Relaxed structures: Mo2CoNi2Si4

In Mo2CoNi2Si4, every Mo atom was replaced by V, Nb or W. Each began in the structure of Mo2CoNi2Si4, and the atoms and the lattice relaxed within its symmetry.

Mo2CoNi2Si4 (P3m1), unstable to distortion according to a learned potential, relaxed in PBEsol (our DFT code):
{"group": "P3m1", "cell": {"a": 3.682, "c": 10.528}, "sites": [["Co", "1b", "1/3", "2/3", 0.3293], ["Mo", "1a", 0, 0, 0.7728], ["Mo", "1b", "1/3", "2/3", 0.5619], ["Ni", "1a", 0, 0, 0.0227], ["Ni", "1c", "2/3", "1/3", 0.635], ["Si", "1a", 0, 0, 0.2445], ["Si", "1b", "1/3", "2/3", 0.108], ["Si", "1c", "2/3", "1/3", 0.4056], ["Si", "1c", "2/3", "1/3", 0.92]]}

Mo2CoNi2Si4 (P3m1), unstable to distortion according to a learned potential, relaxed in vdW-DF-cx (VASP):
{"group": "P3m1", "cell": {"a": 3.689, "c": 10.586}, "sites": [["Co", "1b", "1/3", "2/3", 0.3297], ["Mo", "1a", 0, 0, 0.7727], ["Mo", "1b", "1/3", "2/3", 0.5621], ["Ni", "1a", 0, 0, 0.0225], ["Ni", "1c", "2/3", "1/3", 0.6355], ["Si", "1a", 0, 0, 0.2443], ["Si", "1b", "1/3", "2/3", 0.1086], ["Si", "1c", "2/3", "1/3", 0.4066], ["Si", "1c", "2/3", "1/3", 0.9182]]}

Mo2CoNi2Si4 (P3m1), unstable to distortion according to a learned potential, relaxed in HSE06 (our DFT code):
{"group": "P3m1", "cell": {"a": 3.673, "c": 10.547}, "sites": [["Co", "1b", "1/3", "2/3", 0.3301], ["Mo", "1a", 0, 0, 0.7715], ["Mo", "1b", "1/3", "2/3", 0.5617], ["Ni", "1a", 0, 0, 0.024], ["Ni", "1c", "2/3", "1/3", 0.6327], ["Si", "1a", 0, 0, 0.2452], ["Si", "1b", "1/3", "2/3", 0.11], ["Si", "1c", "2/3", "1/3", 0.4063], ["Si", "1c", "2/3", "1/3", 0.9184]]}

V2CoNi2Si4 (P3m1), spin-polarized, relaxed in vdW-DF-cx (VASP):
{"group": "P3m1", "cell": {"a": 3.773, "c": 9.73}, "sites": [["Co", "1b", "1/3", "2/3", 0.3338], ["Ni", "1a", 0, 0, 0.0024], ["Ni", "1c", "2/3", "1/3", 0.6647], ["Si", "1a", 0, 0, 0.2477], ["Si", "1b", "1/3", "2/3", 0.0959], ["Si", "1c", "2/3", "1/3", 0.416], ["Si", "1c", "2/3", "1/3", 0.9132], ["V", "1a", 0, 0, 0.7528], ["V", "1b", "1/3", "2/3", 0.5734]]}

V2CoNi2Si4 (P3m1), spin-polarized, relaxed in HSE06 (our DFT code) (doubtful):
{"group": "P3m1", "cell": {"a": 3.784, "c": 9.637}, "sites": [["Co", "1b", "1/3", "2/3", 0.3348], ["Ni", "1a", 0, 0, 0.0029], ["Ni", "1c", "2/3", "1/3", 0.6665], ["Si", "1a", 0, 0, 0.248], ["Si", "1b", "1/3", "2/3", 0.0956], ["Si", "1c", "2/3", "1/3", 0.4152], ["Si", "1c", "2/3", "1/3", 0.9154], ["V", "1a", 0, 0, 0.7496], ["V", "1b", "1/3", "2/3", 0.5721]]}

Nb2CoNi2Si4 (P3m1), unstable to distortion according to a learned potential, relaxed in PBEsol (our DFT code):
{"group": "P3m1", "cell": {"a": 3.725, "c": 10.733}, "sites": [["Co", "1b", "1/3", "2/3", 0.3207], ["Nb", "1a", 0, 0, 0.7711], ["Nb", "1b", "1/3", "2/3", 0.5566], ["Ni", "1a", 0, 0, 0.024], ["Ni", "1c", "2/3", "1/3", 0.6491], ["Si", "1a", 0, 0, 0.2418], ["Si", "1b", "1/3", "2/3", 0.1053], ["Si", "1c", "2/3", "1/3", 0.3937], ["Si", "1c", "2/3", "1/3", 0.9376]]}

Nb2CoNi2Si4 (P3m1), unstable to distortion according to a learned potential, relaxed in vdW-DF-cx (VASP):
{"group": "P3m1", "cell": {"a": 3.729, "c": 10.79}, "sites": [["Co", "1b", "1/3", "2/3", 0.3213], ["Nb", "1a", 0, 0, 0.771], ["Nb", "1b", "1/3", "2/3", 0.5569], ["Ni", "1a", 0, 0, 0.0238], ["Ni", "1c", "2/3", "1/3", 0.649], ["Si", "1a", 0, 0, 0.2414], ["Si", "1b", "1/3", "2/3", 0.106], ["Si", "1c", "2/3", "1/3", 0.3952], ["Si", "1c", "2/3", "1/3", 0.9354]]}

Nb2CoNi2Si4 (P3m1), unstable to distortion according to a learned potential, relaxed in HSE06 (our DFT code):
{"group": "P3m1", "cell": {"a": 3.734, "c": 10.695}, "sites": [["Co", "1b", "1/3", "2/3", 0.3202], ["Nb", "1a", 0, 0, 0.7687], ["Nb", "1b", "1/3", "2/3", 0.5557], ["Ni", "1a", 0, 0, 0.0244], ["Ni", "1c", "2/3", "1/3", 0.649], ["Si", "1a", 0, 0, 0.243], ["Si", "1b", "1/3", "2/3", 0.1052], ["Si", "1c", "2/3", "1/3", 0.3915], ["Si", "1c", "2/3", "1/3", 0.9424]]}

W2CoNi2Si4 (P3m1), unstable to distortion according to a learned potential, relaxed in PBEsol (our DFT code):
{"group": "P3m1", "cell": {"a": 3.708, "c": 10.428}, "sites": [["Co", "1b", "1/3", "2/3", 0.33], ["Ni", "1a", 0, 0, 0.0213], ["Ni", "1c", "2/3", "1/3", 0.6356], ["Si", "1a", 0, 0, 0.2455], ["Si", "1b", "1/3", "2/3", 0.1068], ["Si", "1c", "2/3", "1/3", 0.4049], ["Si", "1c", "2/3", "1/3", 0.9214], ["W", "1a", 0, 0, 0.7701], ["W", "1b", "1/3", "2/3", 0.5643]]}

W2CoNi2Si4 (P3m1), unstable to distortion according to a learned potential, relaxed in vdW-DF-cx (VASP):
{"group": "P3m1", "cell": {"a": 3.718, "c": 10.466}, "sites": [["Co", "1b", "1/3", "2/3", 0.3303], ["Ni", "1a", 0, 0, 0.021], ["Ni", "1c", "2/3", "1/3", 0.6363], ["Si", "1a", 0, 0, 0.2454], ["Si", "1b", "1/3", "2/3", 0.1069], ["Si", "1c", "2/3", "1/3", 0.4057], ["Si", "1c", "2/3", "1/3", 0.9199], ["W", "1a", 0, 0, 0.7697], ["W", "1b", "1/3", "2/3", 0.5647]]}

W2CoNi2Si4 (P3m1), unstable to distortion according to a learned potential, relaxed in HSE06 (our DFT code):
{"group": "P3m1", "cell": {"a": 3.698, "c": 10.46}, "sites": [["Co", "1b", "1/3", "2/3", 0.33], ["Ni", "1a", 0, 0, 0.0227], ["Ni", "1c", "2/3", "1/3", 0.6334], ["Si", "1a", 0, 0, 0.2458], ["Si", "1b", "1/3", "2/3", 0.1084], ["Si", "1c", "2/3", "1/3", 0.4052], ["Si", "1c", "2/3", "1/3", 0.9214], ["W", "1a", 0, 0, 0.7691], ["W", "1b", "1/3", "2/3", 0.5639]]}
